Relaxed structures: NbTiMoS6

Biaxial strain was applied to NbTiMoS6 in the (0001) plane. Positive strain is tensile. Indices refer to the conventional cell of the ordered crystal (P3m1). The atoms and the rest of the lattice relaxed, so that the only stress is the imposed one.

NbTiMoS6 (P3m1), -2% biaxial strain in the (0001) plane, relaxed in r2SCAN+D3(BJ):
{"group": "P3m1", "cell": {"a": 3.211, "c": 18.216}, "sites": [["Mo", "1c", "2/3", "1/3", 0.3327], ["Nb", "1b", "1/3", "2/3", 0.6668], ["S", "1a", 0, 0, 0.5792], ["S", "1a", 0, 0, 0.7541], ["S", "1b", "1/3", "2/3", 0.2482], ["S", "1b", "1/3", "2/3", 0.417], ["S", "1c", "2/3", "1/3", 0.0848], ["S", "1c", "2/3", "1/3", 0.9177], ["Ti", "1a", 0, 0, 0.0014]]}

NbTiMoS6 (P3m1), -2% biaxial strain in the (0001) plane, relaxed in rVV10:
{"group": "P3m1", "cell": {"a": 3.253, "c": 18.351}, "sites": [["Mo", "1c", "2/3", "1/3", 0.3326], ["Nb", "1b", "1/3", "2/3", 0.6669], ["S", "1a", 0, 0, 0.5786], ["S", "1a", 0, 0, 0.7548], ["S", "1b", "1/3", "2/3", 0.2475], ["S", "1b", "1/3", "2/3", 0.4176], ["S", "1c", "2/3", "1/3", 0.0853], ["S", "1c", "2/3", "1/3", 0.9174], ["Ti", "1a", 0, 0, 0.0014]]}

NbTiMoS6 (P3m1), -2% biaxial strain in the (0001) plane, relaxed in HSE06+D3(BJ):
{"group": "P3m1", "cell": {"a": 3.156, "c": 17.549}, "sites": [["Mo", "1c", "2/3", "1/3", 0.3327], ["Nb", "1b", "1/3", "2/3", 0.6668], ["S", "1a", 0, 0, 0.576], ["S", "1a", 0, 0, 0.7574], ["S", "1b", "1/3", "2/3", 0.2453], ["S", "1b", "1/3", "2/3", 0.42], ["S", "1c", "2/3", "1/3", 0.0876], ["S", "1c", "2/3", "1/3", 0.9148], ["Ti", "1a", 0, 0, 0.0014]]}

NbTiMoS6 (P3m1), -1% biaxial strain in the (0001) plane, relaxed in r2SCAN+D3(BJ):
{"group": "P3m1", "cell": {"a": 3.243, "c": 18.146}, "sites": [["Mo", "1c", "2/3", "1/3", 0.3327], ["Nb", "1b", "1/3", "2/3", 0.6667], ["S", "1a", 0, 0, 0.5794], ["S", "1a", 0, 0, 0.7537], ["S", "1b", "1/3", "2/3", 0.2485], ["S", "1b", "1/3", "2/3", 0.4169], ["S", "1c", "2/3", "1/3", 0.0847], ["S", "1c", "2/3", "1/3", 0.9179], ["Ti", "1a", 0, 0, 0.0014]]}

NbTiMoS6 (P3m1), -1% biaxial strain in the (0001) plane, relaxed in rVV10:
{"group": "P3m1", "cell": {"a": 3.286, "c": 18.264}, "sites": [["Mo", "1c", "2/3", "1/3", 0.3326], ["Nb", "1b", "1/3", "2/3", 0.6669], ["S", "1a", 0, 0, 0.5788], ["S", "1a", 0, 0, 0.7544], ["S", "1b", "1/3", "2/3", 0.2477], ["S", "1b", "1/3", "2/3", 0.4175], ["S", "1c", "2/3", "1/3", 0.0852], ["S", "1c", "2/3", "1/3", 0.9175], ["Ti", "1a", 0, 0, 0.0014]]}

NbTiMoS6 (P3m1), -1% biaxial strain in the (0001) plane, relaxed in HSE06+D3(BJ):
{"group": "P3m1", "cell": {"a": 3.188, "c": 17.49}, "sites": [["Mo", "1c", "2/3", "1/3", 0.3329], ["Nb", "1b", "1/3", "2/3", 0.6667], ["S", "1a", 0, 0, 0.5762], ["S", "1a", 0, 0, 0.757], ["S", "1b", "1/3", "2/3", 0.2458], ["S", "1b", "1/3", "2/3", 0.4198], ["S", "1c", "2/3", "1/3", 0.0873], ["S", "1c", "2/3", "1/3", 0.915], ["Ti", "1a", 0, 0, 0.0014]]}

NbTiMoS6 (P3m1), +1% biaxial strain in the (0001) plane, relaxed in r2SCAN+D3(BJ):
{"group": "P3m1", "cell": {"a": 3.309, "c": 18.009}, "sites": [["Mo", "1c", "2/3", "1/3", 0.3329], ["Nb", "1b", "1/3", "2/3", 0.6666], ["S", "1a", 0, 0, 0.5798], ["S", "1a", 0, 0, 0.7529], ["S", "1b", "1/3", "2/3", 0.2491], ["S", "1b", "1/3", "2/3", 0.4166], ["S", "1c", "2/3", "1/3", 0.0845], ["S", "1c", "2/3", "1/3", 0.9182], ["Ti", "1a", 0, 0, 0.0014]]}

NbTiMoS6 (P3m1), +1% biaxial strain in the (0001) plane, relaxed in rVV10:
{"group": "P3m1", "cell": {"a": 3.352, "c": 18.084}, "sites": [["Mo", "1c", "2/3", "1/3", 0.3329], ["Nb", "1b", "1/3", "2/3", 0.6667], ["S", "1a", 0, 0, 0.5789], ["S", "1a", 0, 0, 0.7538], ["S", "1b", "1/3", "2/3", 0.2481], ["S", "1b", "1/3", "2/3", 0.4174], ["S", "1c", "2/3", "1/3", 0.0851], ["S", "1c", "2/3", "1/3", 0.9175], ["Ti", "1a", 0, 0, 0.0014]]}

NbTiMoS6 (P3m1), +1% biaxial strain in the (0001) plane, relaxed in HSE06+D3(BJ):
{"group": "P3m1", "cell": {"a": 3.252, "c": 17.372}, "sites": [["Mo", "1c", "2/3", "1/3", 0.3331], ["Nb", "1b", "1/3", "2/3", 0.6666], ["S", "1a", 0, 0, 0.5766], ["S", "1a", 0, 0, 0.7562], ["S", "1b", "1/3", "2/3", 0.2465], ["S", "1b", "1/3", "2/3", 0.4195], ["S", "1c", "2/3", "1/3", 0.0869], ["S", "1c", "2/3", "1/3", 0.9153], ["Ti", "1a", 0, 0, 0.0012]]}

NbTiMoS6 (P3m1), +2% biaxial strain in the (0001) plane, relaxed in r2SCAN+D3(BJ):
{"group": "P3m1", "cell": {"a": 3.342, "c": 17.937}, "sites": [["Mo", "1c", "2/3", "1/3", 0.333], ["Nb", "1b", "1/3", "2/3", 0.6666], ["S", "1a", 0, 0, 0.5799], ["S", "1a", 0, 0, 0.7526], ["S", "1b", "1/3", "2/3", 0.2494], ["S", "1b", "1/3", "2/3", 0.4165], ["S", "1c", "2/3", "1/3", 0.0844], ["S", "1c", "2/3", "1/3", 0.9183], ["Ti", "1a", 0, 0, 0.0013]]}

NbTiMoS6 (P3m1), +2% biaxial strain in the (0001) plane, relaxed in rVV10:
{"group": "P3m1", "cell": {"a": 3.386, "c": 17.98}, "sites": [["Mo", "1c", "2/3", "1/3", 0.333], ["Nb", "1b", "1/3", "2/3", 0.6667], ["S", "1a", 0, 0, 0.5789], ["S", "1a", 0, 0, 0.7536], ["S", "1b", "1/3", "2/3", 0.2483], ["S", "1b", "1/3", "2/3", 0.4176], ["S", "1c", "2/3", "1/3", 0.0851], ["S", "1c", "2/3", "1/3", 0.9175], ["Ti", "1a", 0, 0, 0.0013]]}

NbTiMoS6 (P3m1), +2% biaxial strain in the (0001) plane, relaxed in HSE06+D3(BJ):
{"group": "P3m1", "cell": {"a": 3.285, "c": 17.312}, "sites": [["Mo", "1c", "2/3", "1/3", 0.3333], ["Nb", "1b", "1/3", "2/3", 0.6666], ["S", "1a", 0, 0, 0.5768], ["S", "1a", 0, 0, 0.7558], ["S", "1b", "1/3", "2/3", 0.2469], ["S", "1b", "1/3", "2/3", 0.4195], ["S", "1c", "2/3", "1/3", 0.0867], ["S", "1c", "2/3", "1/3", 0.9153], ["Ti", "1a", 0, 0, 0.0011]]}

NbTiMoS6 (P3m1), +2% biaxial strain in the (0001) plane, other dimensions held, relaxed in r2SCAN+D3(BJ):
{"group": "P3m1", "cell": {"a": 3.342, "c": 18.075}, "sites": [["Mo", "1c", "2/3", "1/3", 0.333], ["Nb", "1b", "1/3", "2/3", 0.6665], ["S", "1a", 0, 0, 0.5804], ["S", "1a", 0, 0, 0.7519], ["S", "1b", "1/3", "2/3", 0.25], ["S", "1b", "1/3", "2/3", 0.416], ["S", "1c", "2/3", "1/3", 0.0839], ["S", "1c", "2/3", "1/3", 0.9189], ["Ti", "1a", 0, 0, 0.0014]]}

NbTiMoS6 (P3m1), +2% biaxial strain in the (0001) plane, other dimensions held, relaxed in rVV10:
{"group": "P3m1", "cell": {"a": 3.386, "c": 18.18}, "sites": [["Mo", "1c", "2/3", "1/3", 0.333], ["Nb", "1b", "1/3", "2/3", 0.6666], ["S", "1a", 0, 0, 0.5797], ["S", "1a", 0, 0, 0.7527], ["S", "1b", "1/3", "2/3", 0.2491], ["S", "1b", "1/3", "2/3", 0.4167], ["S", "1c", "2/3", "1/3", 0.0844], ["S", "1c", "2/3", "1/3", 0.9184], ["Ti", "1a", 0, 0, 0.0014]]}

NbTiMoS6 (P3m1), +2% biaxial strain in the (0001) plane, other dimensions held, relaxed in HSE06+D3(BJ):
{"group": "P3m1", "cell": {"a": 3.285, "c": 17.435}, "sites": [["Mo", "1c", "2/3", "1/3", 0.3333], ["Nb", "1b", "1/3", "2/3", 0.6664], ["S", "1a", 0, 0, 0.5773], ["S", "1a", 0, 0, 0.7551], ["S", "1b", "1/3", "2/3", 0.2476], ["S", "1b", "1/3", "2/3", 0.419], ["S", "1c", "2/3", "1/3", 0.0862], ["S", "1c", "2/3", "1/3", 0.9159], ["Ti", "1a", 0, 0, 0.0011]]}
